Relaxed structures: FePt2Au

Films of FePt2Au with (110) faces were cut to different thicknesses. Each has the bulk's composition, and bare surfaces. The in-plane lattice was held at the bulk's, and all atoms relaxed.

FePt2Au (P4/mmm), spin-polarized, relaxed in PBEsol (VASP):
{"group": "P4/mmm", "cell": {"a": 2.761, "c": 7.712}, "sites": [["Au", "1b", 0, 0, 0.5], ["Fe", "1a", 0, 0, 0], ["Pt", "2h", 0.5, 0.5, 0.2247]]}

FePt2Au (P4/mmm), spin-polarized, relaxed in r2SCAN (VASP):
{"group": "P4/mmm", "cell": {"a": 2.847, "c": 7.535}, "sites": [["Au", "1b", 0, 0, 0.5], ["Fe", "1a", 0, 0, 0], ["Pt", "2h", 0.5, 0.5, 0.2219]]}

The (110) surface of FePt2Au (P4/mmm), 3.9 Å film, spin-polarized, relaxed in PBEsol (VASP):
8
Lattice="7.7119 0 0 0 3.905 0 0 0 14.9525" pbc="T T F"
Au 3.856 1.953 6.44
Pt 1.755 0 6.556
Pt 5.957 0 6.556
Fe 0 1.953 6.589
Fe 0 0 8.363
Pt 1.755 1.953 8.397
Pt 5.957 1.953 8.397
Au 3.856 0 8.513

The (110) surface of FePt2Au (P4/mmm), 3.9 Å film, spin-polarized, relaxed in r2SCAN (VASP):
8
Lattice="7.5338 0 0 0 4.0266 0 0 0 14.9525" pbc="T T F"
Fe 0 2.013 6.426
Pt 1.595 0 6.528
Pt 5.938 0 6.528
Au 3.767 2.013 6.493
Pt 1.595 2.013 8.425
Pt 5.938 2.013 8.425
Fe 0 0 8.527
Au 3.767 0 8.46

The (110) surface of FePt2Au (P4/mmm), 5.9 Å film, spin-polarized, relaxed in PBEsol (VASP):
12
Lattice="7.7119 0 0 0 3.905 0 0 0 16.9051" pbc="T T F"
Au 3.856 1.953 6.361
Pt 1.763 0 6.576
Pt 5.948 0 6.576
Fe 0 1.953 6.644
Fe 0 0 8.453
Au 3.856 0 8.453
Pt 1.788 1.953 8.453
Pt 5.924 1.953 8.453
Pt 1.763 0 10.329
Pt 5.948 0 10.329
Fe 0 1.953 10.261
Au 3.856 1.953 10.544

The (110) surface of FePt2Au (P4/mmm), 5.9 Å film, spin-polarized, relaxed in r2SCAN (VASP):
12
Lattice="7.5338 0 0 0 4.0266 0 0 0 16.9051" pbc="T T F"
Au 3.767 2.013 6.3
Pt 1.695 0 6.544
Pt 5.839 0 6.544
Fe 0 2.013 6.616
Fe 0 0 8.453
Au 3.767 0 8.453
Pt 1.769 2.013 8.453
Pt 5.765 2.013 8.453
Fe 0 2.013 10.29
Pt 1.695 0 10.361
Pt 5.839 0 10.361
Au 3.767 2.013 10.605

The (110) surface of FePt2Au (P4/mmm), 7.8 Å film, spin-polarized, relaxed in PBEsol (VASP):
16
Lattice="7.7119 0 0 0 3.905 0 0 0 18.8576" pbc="T T F"
Au 3.856 1.953 6.347
Pt 1.73 0 6.574
Pt 5.982 0 6.574
Fe 0 1.953 6.684
Au 3.856 0 8.391
Fe 0 0 8.492
Pt 1.783 1.953 8.466
Pt 5.929 1.953 8.466
Pt 1.783 0 10.392
Pt 5.929 0 10.392
Fe 0 1.953 10.366
Au 3.856 1.953 10.467
Fe 0 0 12.174
Pt 1.73 1.953 12.284
Pt 5.982 1.953 12.284
Au 3.856 0 12.51

The (110) surface of FePt2Au (P4/mmm), 7.8 Å film, spin-polarized, relaxed in r2SCAN (VASP):
16
Lattice="7.5338 0 0 0 4.0266 0 0 0 18.8576" pbc="T T F"
Au 3.767 2.013 6.289
Pt 1.618 0 6.511
Pt 5.916 0 6.511
Fe 0 2.013 6.549
Au 3.767 0 8.347
Pt 1.744 2.013 8.432
Pt 5.79 2.013 8.432
Fe 0 0 8.527
Fe 0 2.013 10.331
Pt 1.744 0 10.426
Pt 5.79 0 10.426
Au 3.767 2.013 10.51
Fe 0 0 12.309
Pt 1.618 2.013 12.346
Pt 5.916 2.013 12.346
Au 3.767 0 12.569
